Co2Ag2Cu (C2/m)

The starting structure is that of Ag (Fm-3m), with 2/5 of the Ag replaced by Co and 1/5 of the Ag replaced by Cu in one ordered arrangement.

Structure relaxed by PBEsol in a DFT program. Also run on that structure: the hybrid HSE06. Relaxed separately: the machine-learned potential PET-OMat-S and r2SCAN.

Computing times, on virtual CPUs of a shared Intel Xeon server
Method | k-points | One run
PBEsol | 13×13×13 | 2.6 min on 6 CPUs
r2SCAN | 13×13×13 | 2.2 min on 8 CPUs
HSE06 | 12×12×12 | 6.9 min on 16 CPUs
HSE12s | 12×12×12 | 13 min on 16 CPUs
PET-OMat-S | n/a | under 1 s on 1 CPU
PBEsol+DMFT (w2dynamics) | 14×14×14 | not given
One run is the wall time to compute the 5-atom cell from scratch, at fixed geometry with those k-points, plus any analysis of its bands, orbitals and charges, which differs between methods. DMFT's k-points and times are for primitive cells, which can have fewer atoms, and one run covers its bands and all the iterations of its loop.

HSE06 tends to make a metal's bands too wide and its moments too large, so a GGA is often nearer to measurement. The density of states is a broadened average over interpolated bands, and can be 20% or more from the value at the Fermi level itself. The spins were started parallel, and another order may lie lower.

{"space_group": "C2/m (No. 12)", "abc_angstrom": [8.901, 2.697, 6.501], "angles": [90, 121.9, 90], "sites": [["Co", "4i", 0.7797, 0, 0.1614], ["Cu", "2a", 0, 0, 0], ["Ag", "4i", 0.5918, 0, 0.3919]]}

Property | Method and value
Formation energy (eV/atom) | PBEsol gives 0.315, PET-OMat-S gives 0.298, r2SCAN gives 0.299
Spin moment per atom (μB) | PBEsol gives 0.66, HSE06 gives 0.80, r2SCAN gives 0.75
Volume per atom (Å³) | PBEsol gives 13.25, PET-OMat-S gives 13.98, r2SCAN gives 13.76
Bulk modulus (GPa) | PET-OMat-S gives 117
Density of states at E_F (states/eV per atom) | PBEsol gives 1.12, HSE06 gives 0.27, r2SCAN gives 0.48
Highest phonon at Γ (cm⁻¹) | PBEsol gives 243, PET-OMat-S gives 226

It has no band gap in PBEsol, and the states at the Fermi level are mainly Co d. It has none in HSE06 or HSE12s either. Dynamical mean-field theory (PBEsol+DMFT in w2dynamics; U = 7.3 eV and J = 0.88 eV on Co d) describes the paramagnet at 600 K. Such results depend on U and J. The paramagnet is a metal whose quasiparticles are damped, so its mass enhancement is rough. It has a mass enhancement of 3.4 and unscreened d moments of up to 1.2 μB.

At 0 K, PBEsol finds no imaginary vibration at the zone centre, though PET-OMat-S finds a vibration that is very soft or unstable. In PBEsol it is unstable against its elements.